Relaxed structures: RhPt6Au

One point defect at a time was put into RhPt6Au: Pt vacancy (next to 8 Pt and 4 Rh); Au vacancy; Pt-on-Au antisite. The perfect cell has 32 atoms. Its lattice was held, and the atoms relaxed.

A neutral Pt vacancy (next to 8 Pt and 4 Rh) in RhPt6Au (P4/mmm), 32-atom cell, relaxed in r2SCAN (VASP):
{"group": "I4/mmm", "cell": {"a": 7.91, "c": 15.752}, "sites": [["Au", "8f", 0.25, 0.25, 0.25], ["Pt", "2a", 0, 0, 0], ["Pt", "4c", 0, 0.5, 0], ["Pt", "4d", 0, 0.5, 0.25], ["Pt", "4e", 0, 0, 0.2498], ["Pt", "16n", 0, 0.2418, 0.383], ["Pt", "16n", 0, 0.2527, 0.1211], ["Rh", "8h", 0.246, 0.246, 0.5]]}

A neutral Pt vacancy (next to 8 Pt and 4 Rh) in RhPt6Au (P4/mmm), 32-atom cell, relaxed in PBEsol (VASP):
{"group": "I4/mmm", "cell": {"a": 7.845, "c": 15.656}, "sites": [["Au", "8f", 0.25, 0.25, 0.25], ["Pt", "2a", 0, 0, 0], ["Pt", "4c", 0, 0.5, 0], ["Pt", "4d", 0, 0.5, 0.25], ["Pt", "4e", 0, 0, 0.2502], ["Pt", "16n", 0, 0.2423, 0.3826], ["Pt", "16n", 0, 0.2525, 0.1214], ["Rh", "8h", 0.2468, 0.2468, 0.5]]}

A neutral Au vacancy in RhPt6Au (P4/mmm), 32-atom cell, relaxed in r2SCAN (VASP):
{"group": "I4/mmm", "cell": {"a": 7.91, "c": 15.752}, "sites": [["Au", "2b", 0, 0, 0.5], ["Au", "4c", 0, 0.5, 0], ["Pt", "8f", 0.25, 0.25, 0.25], ["Pt", "8h", 0.241, 0.241, 0], ["Pt", "16n", 0, 0.2431, 0.1259], ["Pt", "16n", 0, 0.252, 0.3725], ["Rh", "4d", 0, 0.5, 0.25], ["Rh", "4e", 0, 0, 0.2509]]}

A neutral Au vacancy in RhPt6Au (P4/mmm), 32-atom cell, relaxed in PBEsol (VASP):
{"group": "I4/mmm", "cell": {"a": 7.845, "c": 15.656}, "sites": [["Au", "2b", 0, 0, 0.5], ["Au", "4c", 0, 0.5, 0], ["Pt", "8f", 0.25, 0.25, 0.25], ["Pt", "8h", 0.2412, 0.2412, 0], ["Pt", "16n", 0, 0.2435, 0.1259], ["Pt", "16n", 0, 0.252, 0.3727], ["Rh", "4d", 0, 0.5, 0.25], ["Rh", "4e", 0, 0, 0.2509]]}

A neutral Pt-on-Au antisite in RhPt6Au (P4/mmm), 32-atom cell, relaxed in r2SCAN (VASP):
{"group": "I4/mmm", "cell": {"a": 7.91, "c": 15.752}, "sites": [["Au", "2b", 0, 0, 0.5], ["Au", "4c", 0, 0.5, 0], ["Pt", "2a", 0, 0, 0], ["Pt", "8f", 0.25, 0.25, 0.25], ["Pt", "8h", 0.2473, 0.2473, 0], ["Pt", "16n", 0, 0.249, 0.1281], ["Pt", "16n", 0, 0.2498, 0.3716], ["Rh", "4d", 0, 0.5, 0.25], ["Rh", "4e", 0, 0, 0.2501]]}

A neutral Pt-on-Au antisite in RhPt6Au (P4/mmm), 32-atom cell, relaxed in PBEsol (VASP):
{"group": "I4/mmm", "cell": {"a": 7.845, "c": 15.656}, "sites": [["Au", "2b", 0, 0, 0.5], ["Au", "4c", 0, 0.5, 0], ["Pt", "2a", 0, 0, 0], ["Pt", "8f", 0.25, 0.25, 0.25], ["Pt", "8h", 0.2476, 0.2476, 0], ["Pt", "16n", 0, 0.249, 0.1279], ["Pt", "16n", 0, 0.2498, 0.3718], ["Rh", "4d", 0, 0.5, 0.25], ["Rh", "4e", 0, 0, 0.2501]]}
